Relaxed structures: ZrTiO4

In ZrTiO4, every Ti atom was replaced by V, Sn or Hf. Each began in the structure of ZrTiO4, and the atoms and the lattice relaxed within its symmetry.

ZrTiO4 (P-3m1), unstable to distortion according to a learned potential, relaxed in LDA (SIESTA):
{"group": "P-3m1", "cell": {"a": 3.104, "c": 8.791}, "sites": [["O", "2d", "1/3", "2/3", 0.1156], ["O", "2d", "1/3", "2/3", 0.6007], ["Ti", "1b", 0, 0, 0.5], ["Zr", "1a", 0, 0, 0]]}

ZrVO4 (P-3m1), spin-polarized, unstable to distortion according to a learned potential, relaxed in LDA (SIESTA):
{"group": "P-3m1", "cell": {"a": 3.092, "c": 8.621}, "sites": [["O", "2d", "1/3", "2/3", 0.1186], ["O", "2d", "1/3", "2/3", 0.5962], ["V", "1b", 0, 0, 0.5], ["Zr", "1a", 0, 0, 0]]}

ZrSnO4 (P-3m1), relaxed in PBE+D3(BJ) (GPAW) (doubtful):
{"group": "P-3m1", "cell": {"a": 3.234, "c": 9.151}, "sites": [["O", "2d", "1/3", "2/3", 0.1062], ["O", "2d", "1/3", "2/3", 0.6088], ["Sn", "1b", 0, 0, 0.5], ["Zr", "1a", 0, 0, 0]]}

ZrSnO4 (P-3m1), relaxed in LDA (SIESTA):
{"group": "P-3m1", "cell": {"a": 3.224, "c": 8.731}, "sites": [["O", "2d", "1/3", "2/3", 0.1097], ["O", "2d", "1/3", "2/3", 0.6148], ["Sn", "1b", 0, 0, 0.5], ["Zr", "1a", 0, 0, 0]]}

ZrHfO4 (P-3m1), relaxed in PBE+D3(BJ) (GPAW) (doubtful):
{"group": "P-3m1", "cell": {"a": 3.248, "c": 9.235}, "sites": [["Hf", "1b", 0, 0, 0.5], ["O", "2d", "1/3", "2/3", 0.1046], ["O", "2d", "1/3", "2/3", 0.6051], ["Zr", "1a", 0, 0, 0]]}

ZrHfO4 (P-3m1), relaxed in LDA (SIESTA):
{"group": "P-3m1", "cell": {"a": 3.211, "c": 8.895}, "sites": [["Hf", "1b", 0, 0, 0.5], ["O", "2d", "1/3", "2/3", 0.1083], ["O", "2d", "1/3", "2/3", 0.6062], ["Zr", "1a", 0, 0, 0]]}

ZrHfO4 (P-3m1), held on the lattice of ZrTiO4, relaxed in PBE+D3(BJ) (GPAW):
{"group": "P-3m1", "cell": {"a": 3.134, "c": 9.066}, "sites": [["Hf", "1b", 0, 0, 0.5], ["O", "2d", "1/3", "2/3", 0.112], ["O", "2d", "1/3", "2/3", 0.6128], ["Zr", "1a", 0, 0, 0]]}

ZrHfO4 (P-3m1), held on the lattice of ZrTiO4, relaxed in LDA (SIESTA):
{"group": "P-3m1", "cell": {"a": 3.104, "c": 8.793}, "sites": [["Hf", "1b", 0, 0, 0.5], ["O", "2d", "1/3", "2/3", 0.1153], ["O", "2d", "1/3", "2/3", 0.613], ["Zr", "1a", 0, 0, 0]]}
